Relaxed structures: MoPt

In MoPt, every Mo atom was replaced by Si, Ti or Re. Each began in the structure of MoPt, and the atoms and the lattice relaxed within its symmetry.

SiPt (Pmma), unstable to distortion according to a learned potential, relaxed in PBEsol (VASP):
{"group": "Pmma", "cell": {"a": 4.718, "b": 2.829, "c": 4.272}, "sites": [["Pt", "2f", 0.25, 0.5, 0.6993], ["Si", "2e", 0.25, 0, 0.208]]}

SiPt (Pmma), unstable to distortion according to a learned potential, relaxed in PBE (GPAW):
{"group": "Pmma", "cell": {"a": 4.853, "b": 2.873, "c": 4.269}, "sites": [["Pt", "2f", 0.25, 0.5, 0.6958], ["Si", "2e", 0.25, 0, 0.2063]]}

RePt (Pmma), relaxed in PBE (GPAW):
{"group": "Pmma", "cell": {"a": 4.473, "b": 2.756, "c": 4.888}, "sites": [["Pt", "2f", 0.25, 0.5, 0.6606], ["Re", "2e", 0.25, 0, 0.1529]]}

TiPt (Pmma), held on the lattice of MoPt, relaxed in PBE (GPAW):
{"group": "Pmma", "cell": {"a": 4.5, "b": 2.751, "c": 4.963}, "sites": [["Pt", "2f", 0.25, 0.5, 0.6857], ["Ti", "2e", 0.25, 0, 0.1947]]}
